CdSrICl3 (R3m)

CdSrICl3 was derived from BaSrCl4 (R-3m) by replacing 25% of the Cl by I in an ordered pattern, then replacing Ba by Cd.

Our DFT code relaxed the cell in r2SCAN, with our DFT code's soft PAW datasets, plane waves to 500 eV, Gaussian smearing of 0.02 eV. That geometry also served for the hybrid HSE06 (VASP). A copy was also relaxed with PBEsol (our DFT code).

Computing times, on virtual CPUs of a shared AMD EPYC server
Method | k-points | One run
r2SCAN (our DFT code) | 6×6×6 | 50 s on 1 CPU
PBEsol (our DFT code) | 6×6×6 | 26 s on 1 CPU
TASK (VASP) | 6×6×6 | not given
HSE06 (VASP) | 4×4×4 | not given
DD-r2SCANH (VASP) | 4×4×4 | not given
One run is the wall time to compute the 6-atom cell from scratch, at fixed geometry with those k-points, plus any analysis of its bands, orbitals and charges, which differs between methods. One run of DD-r2SCANH (VASP) leaves out the run for its permittivity.

The cell's proportions changed by 56% as it relaxed. Spin-orbit coupling is left out of the properties listed below, though the crystal holds I. The formation energy's elemental references include the I2 molecule.

The crystal is trigonal, R3m (No. 160, hexagonal axes), with a = 4.226 Å, c = 37.236 Å. Its sites are I 3a (0, 0, 0.8794); Cl 3a (0, 0, 0.1170), 3a (0, 0, 0.6380), 3a (0, 0, 0.3713); Sr 3a (0, 0, 0.4900); Cd 3a (0, 0, 0.0043).

Property | r2SCAN | HSE06 | PBEsol
Band gap (eV) | 2.20 | 2.80 | 1.71
Formation energy (eV/atom) | −1.829 | n/a | −1.605
Volume per atom (Å³) | 32.00 | n/a | 31.31
Bulk modulus (GPa) | n/a | n/a | 10
Harmonic-mean electron mass (m_e) | 0.561 | n/a | 0.516
Harmonic-mean hole mass (m_e) | 0.92 | n/a | 0.83

In r2SCAN the gap is direct; the valence edge is mainly I p. The hybrid DD-r2SCANH in the program VASP disagrees on the band gap, giving 4.23 eV. TASK in the program VASP disagrees on the harmonic-mean electron mass, giving 0.837 m_e. RevTPSS in the program VASP has no result, as it relaxes the crystal to another structure.

At 0 K, r2SCAN finds a vibration that is very soft or unstable, though local-orbital optB88-vdW in the program CP2K finds no imaginary vibration at the zone centre.